Relaxed structures: NbSnS4

In a sheet of NbSnS4, every Nb atom was replaced by V or Ta. Each began in the structure of NbSnS4, and the atoms and the in-plane lattice relaxed within its symmetry.

A sheet of VSnS4, held on the lattice of NbSnS4, spin-polarized, relaxed in PBEsol:
6
Lattice="6.4161 0 0 0 3.4906 0 0 0 15.8967" pbc="T T F"
S 2.257 0 6.607
S 5.129 1.745 6.563
Sn 0 0 7.948
V 3.208 1.745 7.948
S 4.159 0 9.289
S 1.287 1.745 9.333
